Zr4SnC2Se (P-6m2)

The starting structure is a calculated one from the Open Quantum Materials Database.

How was it computed?
Our DFT code relaxed the cell in r2SCAN, with our DFT code's soft PAW datasets, plane waves to 500 eV, Gaussian smearing of 0.1 eV. A copy was also relaxed with PBEsol (our DFT code) and the machine-learned potential MACE-MPA-0.

Computing times, on virtual CPUs of a shared AMD EPYC server
Method | k-points | One run
r2SCAN (our DFT code) | 13×13×3 | 59 s on 1 CPU
PBEsol (our DFT code) | 13×13×3 | 35 s on 1 CPU
TPSS (VASP) | 13×13×3 | not given
MS1 (VASP) | 13×13×3 | not given
HSE06 (our DFT code) | 11×11×3 | 61 s on 6 CPUs
MACE-MPA-0 | n/a | under 1 s on 1 CPU
One run is the wall time to compute the 8-atom cell from scratch, at fixed geometry with those k-points, plus any analysis of its bands, orbitals and charges, which differs between methods.

The formation energy's elemental references include diamond-cubic C. The resistivity is only the part that phonons cause in a perfect, ordered crystal, by the Boltzmann equation with harmonic phonons and no thermal expansion. In tests, half of 74 compounds measured 1.1 to 2 times r2SCAN's value, or 1.2 to 2.1 times PBEsol's, in part from their defects. A quarter measured more, carbides often several times as much, and a few about a third less than was computed. The mean over directions is the inverse of the mean conductivity, and is near a polycrystal's value.

Where are the atoms?
Hexagonal, P-6m2 (No. 187), with a = 3.431 Å, c = 13.606 Å
C 2h (1/3, 2/3, 0.2666)
Se 1b (0, 0, 1/2)
Zr 2i (2/3, 1/3, 0.3564), 2g (0, 0, 0.1768)
Sn 1e (2/3, 1/3, 0)

What does the calculation predict?
Formation energy (eV/atom): r2SCAN gives −1.163, PBEsol gives −1.107, MACE-MPA-0 gives −1.005
Volume per atom (Å³): r2SCAN gives 17.33, PBEsol gives 16.81, MACE-MPA-0 gives 17.30
Resistivity from phonons at 300 K (mean over directions), in μΩ cm: r2SCAN gives 29.3, PBEsol gives 27.5
Bulk modulus (GPa): PBEsol gives 148, MACE-MPA-0 gives 147

It has no band gap in r2SCAN, and the states at the Fermi level are mainly Zr d. It has none in HSE06 either.

What is known of its stability?
At 0 K, r2SCAN finds no imaginary vibration in a supercell of 256 atoms.